SrV2PdO8 (P-3)

SrV2PdO8 was built from BaV2PdO8 (P-3) by replacing Ba by Sr.

How was it computed?
Structure relaxed by r2SCAN in our DFT code. Also run on that structure: the hybrid HSE06 (our DFT code). Relaxed separately: PBEsol (our DFT code) and the machine-learned potential PET-MAD-S 1.6.

Computing times, on virtual CPUs of a shared AMD EPYC server
Method | k-points | One run
r2SCAN (our DFT code) | 5×5×3 | 31 s on 1 CPU
PBEsol (our DFT code) | 5×5×3 | 26 s on 1 CPU
r2SCAN+D3(BJ)-ATM (our DFT code) | 5×5×3 | 19 s on 1 CPU
TASK (VASP) | 5×5×3 | not given
HISS (our DFT code) | 3×3×2 | 49 s on 1 CPU
HSE06 (our DFT code) | 3×3×2 | 40 s on 1 CPU
PET-MAD-S 1.6 | n/a | under 1 s on 1 CPU
One run is the wall time to compute the 12-atom cell from scratch, at fixed geometry with those k-points, plus any analysis of its bands, orbitals and charges, which differs between methods.

Where are the atoms?
data_SrV2PdO8
_symmetry_space_group_name_H-M 'P-3'
_symmetry_Int_Tables_number 147
_cell_length_a 5.131
_cell_length_b 5.131
_cell_length_c 7.039
_cell_angle_alpha 90
_cell_angle_beta 90
_cell_angle_gamma 120
loop_
_atom_site_label
_atom_site_fract_x
_atom_site_fract_y
_atom_site_fract_z
O1 0.3333 0.6667 0.0304
O2 0.0366 0.3147 0.3247
V1 0.3333 0.6667 0.2639
Pd1 0 0 0.5
Sr1 0 0 0

What does the calculation predict?
Property | Method and value
Band gap (eV) | r2SCAN gives 2.18, HSE06 gives 3.43, PBEsol gives 1.88
Formation energy (eV/atom) | r2SCAN gives −2.185, PBEsol gives −2.051
Volume per atom (Å³) | r2SCAN gives 13.37, PBEsol gives 13.30, PET-MAD-S 1.6 gives 13.48
Mean static permittivity | r2SCAN gives 17.0
Bulk modulus (GPa) | PBEsol gives 40, PET-MAD-S 1.6 gives 41
Harmonic-mean electron mass (m_e) | r2SCAN gives 2.853, PBEsol gives 2.460
Harmonic-mean hole mass (m_e) | r2SCAN gives 3.02, PBEsol gives 3.21

In r2SCAN the gap is indirect; the valence edge is mainly O p and Pd d; the conduction edge is mainly O p, Pd d and V d.

What is known of its stability?
At 0 K, r2SCAN finds no imaginary vibration at the zone centre.